Relaxed structures: RhCo

The amount of Ag in RhCo was varied, by putting it in place of one Rh atom (site 5 of 7) in cells of 42 and 14 atoms. In each cell the atoms and the lattice relaxed.

RhCo (P3m1), spin-polarized, relaxed in r2SCAN:
{"group": "P3m1", "cell": {"a": 2.631, "c": 29.168}, "sites": [["Co", "1b", "1/3", "2/3", 0.1855], ["Co", "1b", "1/3", "2/3", 0.3293], ["Co", "1b", "1/3", "2/3", 0.4727], ["Co", "1b", "1/3", "2/3", 0.6045], ["Co", "1b", "1/3", "2/3", 0.7363], ["Co", "1c", "2/3", "1/3", 0.5378], ["Co", "1c", "2/3", "1/3", 0.6703], ["Rh", "1b", "1/3", "2/3", 0.0375], ["Rh", "1b", "1/3", "2/3", 0.8847], ["Rh", "1c", "2/3", "1/3", 0.1152], ["Rh", "1c", "2/3", "1/3", 0.2576], ["Rh", "1c", "2/3", "1/3", 0.4004], ["Rh", "1c", "2/3", "1/3", 0.8071], ["Rh", "1c", "2/3", "1/3", 0.9611]]}

RhCo (P3m1), spin-polarized, relaxed in PBEsol:
{"group": "P3m1", "cell": {"a": 2.611, "c": 28.949}, "sites": [["Co", "1b", "1/3", "2/3", 0.1855], ["Co", "1b", "1/3", "2/3", 0.3289], ["Co", "1b", "1/3", "2/3", 0.4723], ["Co", "1b", "1/3", "2/3", 0.6044], ["Co", "1b", "1/3", "2/3", 0.7365], ["Co", "1c", "2/3", "1/3", 0.5382], ["Co", "1c", "2/3", "1/3", 0.6709], ["Rh", "1b", "1/3", "2/3", 0.0378], ["Rh", "1b", "1/3", "2/3", 0.8845], ["Rh", "1c", "2/3", "1/3", 0.1149], ["Rh", "1c", "2/3", "1/3", 0.2571], ["Rh", "1c", "2/3", "1/3", 0.4004], ["Rh", "1c", "2/3", "1/3", 0.8075], ["Rh", "1c", "2/3", "1/3", 0.9611]]}

RhCo (P3m1), spin-polarized, relaxed in HSE06 (doubtful):
{"group": "P3m1", "cell": {"a": 2.723, "c": 29.176}, "sites": [["Co", "1b", "1/3", "2/3", 0.185], ["Co", "1b", "1/3", "2/3", 0.3275], ["Co", "1b", "1/3", "2/3", 0.4693], ["Co", "1b", "1/3", "2/3", 0.6063], ["Co", "1b", "1/3", "2/3", 0.739], ["Co", "1c", "2/3", "1/3", 0.5352], ["Co", "1c", "2/3", "1/3", 0.672], ["Rh", "1b", "1/3", "2/3", 0.0383], ["Rh", "1b", "1/3", "2/3", 0.8866], ["Rh", "1c", "2/3", "1/3", 0.1122], ["Rh", "1c", "2/3", "1/3", 0.2554], ["Rh", "1c", "2/3", "1/3", 0.3979], ["Rh", "1c", "2/3", "1/3", 0.8127], ["Rh", "1c", "2/3", "1/3", 0.9624]]}

Ag substituting for Rh (site 5 of 7) in RhCo (P3m1), 4.76% Ag, spin-polarized, relaxed in r2SCAN:
{"group": "P31m", "cell": {"a": 4.567, "c": 29.215}, "sites": [["Ag", "1a", 0, 0, 0.8073], ["Co", "1a", 0, 0, 0.5365], ["Co", "1a", 0, 0, 0.67], ["Co", "2b", "1/3", "2/3", 0.5376], ["Co", "2b", "1/3", "2/3", 0.6691], ["Co", "3c", 0, 0.6584, 0.7343], ["Co", "3c", 0, 0.666, 0.4724], ["Co", "3c", 0, 0.6666, 0.3294], ["Co", "3c", 0, 0.667, 0.186], ["Co", "3c", 0, 0.6712, 0.6032], ["Rh", "1a", 0, 0, 0.1158], ["Rh", "1a", 0, 0, 0.2578], ["Rh", "1a", 0, 0, 0.4003], ["Rh", "1a", 0, 0, 0.9621], ["Rh", "2b", "1/3", "2/3", 0.1159], ["Rh", "2b", "1/3", "2/3", 0.2578], ["Rh", "2b", "1/3", "2/3", 0.4002], ["Rh", "2b", "1/3", "2/3", 0.8067], ["Rh", "2b", "1/3", "2/3", 0.9625], ["Rh", "3c", 0, 0.6647, 0.8866], ["Rh", "3c", 0, 0.6661, 0.0385]]}

Ag substituting for Rh (site 5 of 7) in RhCo (P3m1), 4.76% Ag, spin-polarized, relaxed in PBEsol:
{"group": "P31m", "cell": {"a": 4.528, "c": 29.034}, "sites": [["Ag", "1a", 0, 0, 0.8069], ["Co", "1a", 0, 0, 0.5372], ["Co", "1a", 0, 0, 0.6702], ["Co", "2b", "1/3", "2/3", 0.5375], ["Co", "2b", "1/3", "2/3", 0.6694], ["Co", "3c", 0, 0.658, 0.7346], ["Co", "3c", 0, 0.6665, 0.4718], ["Co", "3c", 0, 0.6667, 0.3289], ["Co", "3c", 0, 0.667, 0.186], ["Co", "3c", 0, 0.6674, 0.6032], ["Rh", "1a", 0, 0, 0.1156], ["Rh", "1a", 0, 0, 0.2573], ["Rh", "1a", 0, 0, 0.4], ["Rh", "1a", 0, 0, 0.9623], ["Rh", "2b", "1/3", "2/3", 0.1157], ["Rh", "2b", "1/3", "2/3", 0.2573], ["Rh", "2b", "1/3", "2/3", 0.4001], ["Rh", "2b", "1/3", "2/3", 0.8077], ["Rh", "2b", "1/3", "2/3", 0.9626], ["Rh", "3c", 0, 0.6655, 0.8866], ["Rh", "3c", 0, 0.6668, 0.0389]]}

Ag substituting for Rh (site 5 of 7) in RhCo (P3m1), 14.3% Ag, spin-polarized, relaxed in r2SCAN:
14
Lattice="2.6407 0 0 -1.3203 2.2869 0 0 0 29.4825" pbc="T T T"
Rh 0 1.525 1.221
Rh 1.32 0.762 3.479
Co 0 1.525 5.526
Rh 1.32 0.762 7.619
Co 0 1.525 9.709
Rh 1.32 0.762 11.776
Co 0 1.525 13.881
Co 1.32 0.762 15.777
Co 0 1.525 17.685
Co 1.32 0.762 19.645
Co 0 1.525 21.497
Ag 1.32 0.762 23.812
Rh 0 1.525 26.274
Rh 1.32 0.762 28.477

Ag substituting for Rh (site 5 of 7) in RhCo (P3m1), 14.3% Ag, spin-polarized, relaxed in PBEsol:
14
Lattice="2.6179 0 0 -1.3089 2.2671 0 0 0 29.2834" pbc="T T T"
Rh 0 1.511 1.215
Rh 1.309 0.756 3.445
Co 0 1.511 5.483
Rh 1.309 0.756 7.555
Co 0 1.511 9.631
Rh 1.309 0.756 11.695
Co 0 1.511 13.775
Co 1.309 0.756 15.678
Co 0 1.511 17.584
Co 1.309 0.756 19.52
Co 0 1.511 21.377
Ag 1.309 0.756 23.655
Rh 0 1.511 26.089
Rh 1.309 0.756 28.283

Ag substituting for Rh (site 5 of 7) in RhCo (P3m1), 14.3% Ag, spin-polarized, relaxed in HSE06 (doubtful):
14
Lattice="2.7287 0 0 -1.3644 2.3631 0 0 0 29.5937" pbc="T T T"
Rh 0 1.575 1.228
Rh 1.364 0.788 3.4
Co 0 1.575 5.522
Rh 1.364 0.788 7.569
Co 0 1.575 9.667
Rh 1.364 0.788 11.724
Co 0 1.575 13.84
Co 1.364 0.788 15.818
Co 0 1.575 17.724
Co 1.364 0.788 19.818
Co 0 1.575 21.702
Ag 1.364 0.788 24.045
Rh 0 1.575 26.473
Rh 1.364 0.788 28.626
